Hexagonal Hf3PdCu2Zn3 from first principles

This crystal was built from Hf3AuCu2Zn3 (P-62m) by replacing Au by Pd.

Method
PBEsol: plane-wave DFT (VASP), gave the structure
MACE-MPA-0: machine-learned potential, relaxed for itself
r2SCAN: meta-GGA DFT (GPAW), relaxed for itself

Computing times, on virtual CPUs of a shared Intel Xeon server
Method | k-points | One run
PBEsol (VASP) | 5×5×9 | not given
r2SCAN (GPAW) | 5×5×9 | 23 min on 8 CPUs
MACE-MPA-0 | n/a | under 1 s on 1 CPU
One run is the wall time to compute the 9-atom cell from scratch, at fixed geometry with those k-points, plus any analysis of its bands, orbitals and charges, which differs between methods.

The density of states is a broadened average over interpolated bands, and can be 20% or more from the value at the Fermi level itself.

Structure
The crystal is hexagonal (P-62m). Its primitive cell in POSCAR format:
Hf3PdCu2Zn3
1.0
7.1505 0 0
-3.5752 6.1925 0
0 0 3.1743
Cu Zn Hf Pd
2 3 3 1
Direct
0.6667 0.3333 0.5
0.3333 0.6667 0.5
0 0.2889 0.5
0.2889 0 0.5
0.7111 0.7111 0.5
0 0.6143 0
0.6143 0 0
0.3857 0.3857 0
0 0 0

Properties
Formation energy (eV/atom): PBEsol gives −0.330, MACE-MPA-0 gives −0.314, r2SCAN gives −0.341
Volume per atom (Å³): PBEsol gives 15.62, MACE-MPA-0 gives 16.44, r2SCAN gives 16.14
Bulk modulus (GPa): MACE-MPA-0 gives 115
Density of states at E_F (states/eV per atom): PBEsol gives 0.69, r2SCAN gives 0.70

It has no band gap in PBEsol.

Stability
At 0 K, MACE-MPA-0 finds it unstable, with imaginary vibration in a supercell of 36 atoms (down to 46i cm⁻¹).